Relaxed structures: Ti2PtNiSi2

One point defect at a time was put into Ti2PtNiSi2: Si vacancy (4-fold site); Ti vacancy (10-fold site); Pt-on-Ti antisite (10-fold site). The perfect cell has 24 atoms. Its lattice was held, and the atoms relaxed.

Ti2PtNiSi2 (R3m), relaxed in GAM (VASP):
{"group": "R3m", "cell": {"a": 4.019, "c": 19.813}, "sites": [["Ni", "3a", 0, 0, 0.6248], ["Pt", "3a", 0, 0, 0.125], ["Si", "3a", 0, 0, 0.5053], ["Si", "3a", 0, 0, 0.9967], ["Ti", "3a", 0, 0, 0.254], ["Ti", "3a", 0, 0, 0.7442]]}

A neutral Si vacancy (4-fold site) in Ti2PtNiSi2 (R3m), 24-atom cell, relaxed in r2SCAN (our DFT code):
{"group": "R3m", "cell": {"a": 8.075, "c": 19.822}, "sites": [["Ni", "3a", 0, 0, 0.6293], ["Ni", "9b", 0.001, 0.5005, 0.6248], ["Pt", "3a", 0, 0, 0.1244], ["Pt", "9b", 0.1693, 0.3386, 0.4578], ["Si", "3a", 0, 0, 0.9965], ["Si", "9b", 0.0021, 0.501, 0.9955], ["Si", "9b", 0.1691, 0.3381, 0.8388], ["Ti", "3a", 0, 0, 0.254], ["Ti", "3a", 0, 0, 0.7453], ["Ti", "9b", 0.1667, 0.3334, 0.0777], ["Ti", "9b", 0.1677, 0.3354, 0.5873]]}

A neutral Si vacancy (4-fold site) in Ti2PtNiSi2 (R3m), 24-atom cell, relaxed in PBEsol (our DFT code):
{"group": "R3m", "cell": {"a": 8.039, "c": 19.735}, "sites": [["Ni", "3a", 0, 0, 0.8711], ["Ni", "9b", 0.1672, 0.3344, 0.2085], ["Pt", "3a", 0, 0, 0.3756], ["Pt", "9b", 0.0042, 0.5021, 0.3754], ["Si", "3a", 0, 0, 0.5037], ["Si", "9b", 0.0044, 0.5022, 0.9944], ["Si", "9b", 0.1678, 0.3356, 0.8378], ["Ti", "3a", 0, 0, 0.2459], ["Ti", "3a", 0, 0, 0.7546], ["Ti", "9b", 0.0018, 0.5009, 0.246], ["Ti", "9b", 0.1668, 0.3335, 0.0891]]}

A neutral Si vacancy (4-fold site) in Ti2PtNiSi2 (R3m), 24-atom cell, relaxed in GAM (VASP):
{"group": "R3m", "cell": {"a": 8.038, "c": 19.813}, "sites": [["Ni", "3a", 0, 0, 0.6254], ["Ni", "9b", 0.0002, 0.5001, 0.6253], ["Pt", "3a", 0, 0, 0.1246], ["Pt", "9b", 0.1694, 0.3388, 0.458], ["Si", "3a", 0, 0, 0.9972], ["Si", "9b", 0.0017, 0.5008, 0.9957], ["Si", "9b", 0.1688, 0.3375, 0.8398], ["Ti", "3a", 0, 0, 0.2544], ["Ti", "3a", 0, 0, 0.7423], ["Ti", "9b", 0.0023, 0.5011, 0.7433], ["Ti", "9b", 0.1706, 0.3412, 0.5883]]}

A neutral Ti vacancy (10-fold site) in Ti2PtNiSi2 (R3m), 24-atom cell, relaxed in r2SCAN (our DFT code):
{"group": "R3m", "cell": {"a": 8.075, "c": 19.822}, "sites": [["Ni", "3a", 0, 0, 0.6217], ["Ni", "9b", 0.0019, 0.501, 0.6212], ["Pt", "3a", 0, 0, 0.1876], ["Pt", "9b", 0.0024, 0.5012, 0.1204], ["Si", "3a", 0, 0, 0.4996], ["Si", "3a", 0, 0, 0.9871], ["Si", "9b", 0.0112, 0.5056, 0.9938], ["Si", "9b", 0.0124, 0.5062, 0.5048], ["Ti", "3a", 0, 0, 0.7383], ["Ti", "9b", 0.0107, 0.5054, 0.2517], ["Ti", "9b", 0.0365, 0.5182, 0.7453]]}

A neutral Ti vacancy (10-fold site) in Ti2PtNiSi2 (R3m), 24-atom cell, relaxed in PBEsol (our DFT code):
{"group": "R3m", "cell": {"a": 8.039, "c": 19.735}, "sites": [["Ni", "3a", 0, 0, 0.3785], ["Ni", "9b", 0.1672, 0.3345, 0.7122], ["Pt", "3a", 0, 0, 0.8076], ["Pt", "9b", 0.1681, 0.3363, 0.2132], ["Si", "3a", 0, 0, 0.0127], ["Si", "3a", 0, 0, 0.5002], ["Si", "9b", 0.172, 0.344, 0.8291], ["Si", "9b", 0.1726, 0.3452, 0.3401], ["Ti", "3a", 0, 0, 0.2618], ["Ti", "9b", 0.1715, 0.343, 0.0819], ["Ti", "9b", 0.1865, 0.3729, 0.5878]]}

A neutral Ti vacancy (10-fold site) in Ti2PtNiSi2 (R3m), 24-atom cell, relaxed in GAM (VASP):
{"group": "R3m", "cell": {"a": 8.038, "c": 19.813}, "sites": [["Ni", "3a", 0, 0, 0.6231], ["Ni", "9b", 0.172, 0.3441, 0.9542], ["Pt", "3a", 0, 0, 0.1971], ["Pt", "9b", 0.0096, 0.5048, 0.1197], ["Si", "3a", 0, 0, 0.505], ["Si", "3a", 0, 0, 0.9833], ["Si", "9b", 0.0091, 0.5045, 0.5011], ["Si", "9b", 0.1677, 0.3354, 0.3275], ["Ti", "3a", 0, 0, 0.7399], ["Ti", "9b", 0.0045, 0.5022, 0.2513], ["Ti", "9b", 0.0646, 0.5323, 0.7453]]}

A neutral Pt-on-Ti antisite (10-fold site) in Ti2PtNiSi2 (R3m), 24-atom cell, relaxed in r2SCAN (our DFT code):
{"group": "R3m", "cell": {"a": 8.075, "c": 19.822}, "sites": [["Ni", "3a", 0, 0, 0.6233], ["Ni", "9b", 0.0215, 0.5108, 0.6249], ["Pt", "3a", 0, 0, 0.1299], ["Pt", "3a", 0, 0, 0.2673], ["Pt", "9b", 0.1669, 0.3338, 0.4575], ["Si", "3a", 0, 0, 0.5028], ["Si", "3a", 0, 0, 0.9969], ["Si", "9b", 0.0033, 0.5017, 0.5043], ["Si", "9b", 0.0085, 0.5043, 0.9939], ["Ti", "3a", 0, 0, 0.7422], ["Ti", "9b", 0.0017, 0.5009, 0.7447], ["Ti", "9b", 0.0028, 0.5014, 0.254]]}

A neutral Pt-on-Ti antisite (10-fold site) in Ti2PtNiSi2 (R3m), 24-atom cell, relaxed in PBEsol (our DFT code):
{"group": "R3m", "cell": {"a": 8.039, "c": 19.735}, "sites": [["Ni", "3a", 0, 0, 0.3764], ["Ni", "9b", 0.177, 0.354, 0.7083], ["Pt", "3a", 0, 0, 0.7345], ["Pt", "3a", 0, 0, 0.8716], ["Pt", "9b", 0.0008, 0.5004, 0.8757], ["Si", "3a", 0, 0, 0.0027], ["Si", "3a", 0, 0, 0.4969], ["Si", "9b", 0.1675, 0.3351, 0.8285], ["Si", "9b", 0.1708, 0.3417, 0.3395], ["Ti", "3a", 0, 0, 0.2576], ["Ti", "9b", 0.1671, 0.3341, 0.5889], ["Ti", "9b", 0.1679, 0.3357, 0.0792]]}

A neutral Pt-on-Ti antisite (10-fold site) in Ti2PtNiSi2 (R3m), 24-atom cell, relaxed in GAM (VASP):
{"group": "R3m", "cell": {"a": 8.038, "c": 19.813}, "sites": [["Ni", "3a", 0, 0, 0.6249], ["Ni", "9b", 0.0172, 0.5086, 0.6253], ["Pt", "3a", 0, 0, 0.124], ["Pt", "3a", 0, 0, 0.2595], ["Pt", "9b", 0.1677, 0.3354, 0.4584], ["Si", "3a", 0, 0, 0.5049], ["Si", "3a", 0, 0, 0.9973], ["Si", "9b", 0.0064, 0.5032, 0.9945], ["Si", "9b", 0.168, 0.3361, 0.8399], ["Ti", "3a", 0, 0, 0.7427], ["Ti", "9b", 0.0028, 0.5014, 0.2546], ["Ti", "9b", 0.1682, 0.3363, 0.0762]]}
